Tetragonal VZrTiN3 from first principles

VZrTiN3 was derived from HfZrTiN3 (I4mm; itself made from TiN by substitution) by replacing Hf by V.

How was it computed?
The geometry is from PBEsol (our DFT code, 420 eV cutoff) under symmetry constraints. Values from the machine-learned potential SevenNet-0 follow a separate relaxation.

Computing times, on virtual CPUs of a shared Intel Xeon (Granite Rapids) server
Method | k-points | One run
PBEsol (our DFT code) | 11×11×11 | 59 s on 1 CPU
r2SCAN (VASP) | 11×11×11 | not given
SevenNet-0 | n/a | under 1 s on 1 CPU
One run is the wall time to compute the 6-atom cell from scratch, at fixed geometry with those k-points, plus any analysis of its bands, orbitals and charges, which differs between methods.

The density of states is a broadened average over interpolated bands, and can be 20% or more from the value at the Fermi level itself.

What does the calculation predict?
Property | Method and value
Formation energy (eV/atom) | PBEsol gives −1.588, SevenNet-0 gives −1.419
Volume per atom (Å³) | PBEsol gives 10.04, SevenNet-0 gives 10.39
Bulk modulus (GPa) | PBEsol gives 279, SevenNet-0 gives 252
Density of states at E_F (states/eV per atom) | PBEsol gives 0.55
Shear modulus (GPa) | PBEsol gives 157, SevenNet-0 gives 94
Debye temperature from elasticity (K) | PBEsol gives 760, SevenNet-0 gives 598
Highest phonon at Γ (cm⁻¹) | PBEsol gives 663, SevenNet-0 gives 481

It has no band gap in PBEsol, and the states at the Fermi level are mainly V d.

What is known of its stability?
At 0 K, PBEsol finds no imaginary vibration at the zone centre.

Where are the atoms?
The crystal is tetragonal (I4mm). Its primitive cell in extended XYZ format, in Å:
6
Lattice="0 -3.0505 0 -3.0505 0 0 1.5252 -1.5252 -6.4715" pbc="T T T"
N 0 -3.05 -2.141
N -1.525 -1.525 -4.361
N 0 -3.05 -6.433
Ti -1.525 -1.525 -6.337
Zr -1.525 -1.525 -2.207
V 0 -3.05 -4.407